Relaxed structures: BaHf4S8

One point defect at a time was put into BaHf4S8: S vacancy (site 2 of 2); Hf vacancy (site 1 of 2); Hf interstitial. The perfect cell has 26 atoms. Its lattice was held, and the atoms relaxed.

BaHf4S8 (R-3m), relaxed in r2SCAN:
{"group": "R-3m", "cell": {"a": 7.233, "c": 22.826}, "sites": [["Ba", "3a", 0, 0, 0], ["Hf", "3b", 0, 0, 0.5], ["Hf", "9d", 0, 0.5, 0.5], ["S", "6c", 0, 0, 0.2306], ["S", "18h", 0.0027, 0.5013, 0.2319]]}

BaHf4S8 (R-3m), relaxed in PBEsol:
{"group": "R-3m", "cell": {"a": 7.125, "c": 22.584}, "sites": [["Ba", "3a", 0, 0, 0], ["Hf", "3b", 0, 0, 0.5], ["Hf", "9d", 0, 0.5, 0.5], ["S", "6c", 0, 0, 0.2319], ["S", "18h", 0.0034, 0.5017, 0.2331]]}

A neutral S vacancy (site 2 of 2) in BaHf4S8 (R-3m), 26-atom cell, relaxed in r2SCAN:
25
Lattice="-7.2327 0 0 3.6164 -6.2637 0 3.6164 -2.0879 15.2172" pbc="T T T"
S -3.701 -4.108 2.273
S -0.084 -4.127 2.301
S -5.506 -0.997 2.263
S -1.909 -1.004 2.273
Hf -1.893 -5.17 3.762
Hf 1.723 -5.17 3.762
Hf -3.701 -2.039 3.764
Hf -0.085 -2.039 3.762
S 3.53 -6.214 5.22
S -0.086 -6.231 5.25
S -1.894 -3.082 5.26
S 1.737 -3.074 5.25
Ba 0.027 -4.191 7.646
S -1.73 -5.27 9.977
S 1.922 -5.286 9.978
S -3.481 -2.166 9.996
S 0.083 -2.13 9.977
Hf 0.081 -6.344 11.422
Hf 1.918 -3.162 11.422
Hf 3.742 -6.336 11.474
Hf -1.693 -3.199 11.496
S 0.128 -4.25 12.924
S 1.922 -7.358 12.957
S 3.717 -4.25 12.957
Ba 7.059 -8.251 15.135

A neutral S vacancy (site 2 of 2) in BaHf4S8 (R-3m), 26-atom cell, relaxed in PBEsol:
25
Lattice="-7.1253 0 0 3.5627 -6.1707 0 3.5627 -2.0569 15.0558" pbc="T T T"
S -0.087 -4.063 2.249
S -3.65 -4.04 2.221
S -5.425 -0.981 2.21
S -1.889 -0.99 2.221
Hf -1.868 -5.092 3.723
Hf 1.693 -5.091 3.722
Hf -3.649 -2.007 3.725
Hf -0.087 -2.007 3.723
S -0.088 -6.141 5.224
S 3.473 -6.119 5.194
S -1.873 -3.032 5.234
S 1.712 -3.024 5.224
Ba 0.023 -4.127 7.567
S -1.704 -5.201 9.845
S 0.089 -2.094 9.845
S 1.906 -5.214 9.852
S -3.427 -2.135 9.859
Hf 0.092 -6.247 11.304
Hf 1.893 -3.127 11.304
Hf 3.687 -6.242 11.358
Hf -1.668 -3.151 11.366
S 0.132 -4.19 12.814
S 1.901 -7.246 12.85
S 3.663 -4.194 12.85
Ba 6.952 -8.128 14.975

A neutral Hf vacancy (site 1 of 2) in BaHf4S8 (R-3m), 26-atom cell, relaxed in r2SCAN:
{"group": "R-3m", "cell": {"a": 7.233, "c": 45.652}, "sites": [["Ba", "6c", 0, 0, 0.2436], ["Hf", "3a", 0, 0, 0], ["Hf", "9d", 0, 0.5, 0.5], ["Hf", "9e", 0, 0.5, 0], ["S", "6c", 0, 0, 0.1341], ["S", "6c", 0, 0, 0.3651], ["S", "18h", 0.0005, 0.5003, 0.8645], ["S", "18h", 0.0015, 0.5008, 0.6345]]}

A neutral Hf vacancy (site 1 of 2) in BaHf4S8 (R-3m), 26-atom cell, relaxed in PBEsol:
{"group": "R-3m", "cell": {"a": 7.125, "c": 45.167}, "sites": [["Ba", "6c", 0, 0, 0.2559], ["Hf", "3b", 0, 0, 0.5], ["Hf", "9d", 0, 0.5, 0.5], ["Hf", "9e", 0, 0.5, 0], ["S", "6c", 0, 0, 0.1342], ["S", "6c", 0, 0, 0.3665], ["S", "18h", 0.0018, 0.5009, 0.1338], ["S", "18h", 0.0032, 0.5016, 0.6352]]}

A neutral Hf interstitial in BaHf4S8 (R-3m), 26-atom cell, relaxed in r2SCAN:
27
Lattice="-7.2327 0 0 3.6164 -6.2637 0 3.6164 -2.0879 15.2172" pbc="T T T"
Ba 3.569 -6.266 0.072
S -0.096 -4.151 2.17
S -3.653 -4.094 2.189
S -1.924 -1.098 2.189
S -5.448 -1.06 2.25
Hf 1.738 -5.21 3.63
Hf -1.871 -5.21 3.707
Hf -0.066 -2.083 3.707
Hf -3.681 -2.081 3.765
S 3.527 -6.242 5.127
S -0.055 -6.23 5.193
S -1.865 -3.129 5.213
S 1.726 -3.146 5.193
Ba -0.058 -4.172 7.682
S 1.838 -5.267 10.005
S -1.747 -5.295 10.113
S 0.07 -2.148 10.113
S -3.596 -2.13 10.164
Hf -1.777 -3.18 11.516
Hf 0.142 -6.276 11.646
Hf 3.58 -6.273 11.584
Hf 1.864 -3.294 11.646
S 5.439 -7.346 13.015
S 1.931 -7.46 13.119
S 3.783 -4.251 13.119
S -0.083 -4.158 13.145
Hf 1.823 -5.258 14.088

A neutral Hf interstitial in BaHf4S8 (R-3m), 26-atom cell, relaxed in PBEsol:
27
Lattice="-7.1253 0 0 3.5627 -6.1707 0 3.5627 -2.0569 15.0558" pbc="T T T"
Ba -0.021 -0.017 0.05
S -0.197 -4.03 1.843
S -3.621 -3.952 1.967
S -1.976 -1.103 1.967
S -5.365 -1.046 2.089
Hf 1.665 -5.105 3.363
Hf -1.896 -5.107 3.505
Hf -0.114 -2.02 3.505
Hf -3.658 -2.031 3.635
S 3.405 -6.109 4.917
S -0.08 -6.075 5.008
S 1.633 -3.109 5.008
S -1.851 -3.075 5.061
Ba -0.046 -4.117 7.551
S -1.67 -5.218 10.076
S 1.814 -5.191 10.073
S 0.096 -2.159 10.076
S -3.49 -2.128 10.163
Hf 3.594 -6.218 11.534
Hf 0.115 -6.237 11.645
Hf -1.687 -3.169 11.593
Hf 1.87 -3.197 11.645
S 5.343 -7.229 13.03
S 1.958 -7.312 13.131
S 3.723 -4.255 13.131
S 0.038 -4.166 13.209
Hf 1.888 -5.233 14.405
